Tetragonal Ca4AgZn from first principles

Ca4AgZn was modelled from Ca4AuZn (P4/mmm) by replacing Au by Ag.

How was it computed?
Our DFT code relaxed the cell in r2SCAN, with our DFT code's soft PAW datasets, plane waves to 500 eV, Gaussian smearing of 0.1 eV. A copy was also relaxed with PBEsol (our DFT code).

Computing times, on virtual CPUs of a shared AMD EPYC server
Method | k-points | One run
r2SCAN (our DFT code) | 11×11×3 | 45 s on 1 CPU
PBEsol (our DFT code) | 11×11×3 | 34 s on 1 CPU
MS2 (GPAW) | 11×11×3 | not given
HSE06 (our DFT code) | 9×9×3 | 41 s on 6 CPUs
HSEsol (our DFT code) | 9×9×3 | 44 s on 6 CPUs
One run is the wall time to compute the 6-atom cell from scratch, at fixed geometry with those k-points, plus any analysis of its bands, orbitals and charges, which differs between methods.

The plasma energy is the unscreened one, from the bands' slopes on the Fermi surface, which was sampled on a fine grid of its own, and not on the k-mesh. It is not the plasmon's energy, which is shifted by transitions between bands. Among metals that have been measured, Drude fits to optical data mostly come within 10% of such values for simple and noble metals. They are up to about 40% lower for transition metals and their compounds, and lower still for strongly correlated ones. The mean over directions is a root mean square. The resistivity is only the part that phonons cause in a perfect, ordered crystal, by the Boltzmann equation with harmonic phonons and no thermal expansion. In tests, half of 74 compounds measured 1.1 to 2 times r2SCAN's value, or 1.2 to 2.1 times PBEsol's, in part from their defects. A quarter measured more, carbides often several times as much, and a few about a third less than was computed. The mean over directions is the inverse of the mean conductivity, and is near a polycrystal's value.

Where are the atoms?
The crystal is tetragonal (P4/mmm). Its primitive cell in extended XYZ format, in Å:
6
Lattice="3.7012 0 0 0 3.7012 0 0 0 13.3697" pbc="T T T"
Ca 0 0 4.899
Ca 0 0 8.47
Ca 1.851 1.851 1.818
Ca 1.851 1.851 11.552
Zn 1.851 1.851 6.685
Ag 0 0 0

What does the calculation predict?
Property | r2SCAN | PBEsol
Formation energy (eV/atom) | −0.179 | −0.176
Volume per atom (Å³) | 30.53 | 29.23
Resistivity from phonons at 300 K (mean over directions), in μΩ cm | 17.9 | 18.6
Drude plasma energy (mean over directions), in eV | 4.43 | 4.19

It has no band gap in r2SCAN. It has none in HSE06 or HSEsol either.

What is known of its stability?
At 0 K, r2SCAN finds no imaginary vibration in a supercell of 192 atoms.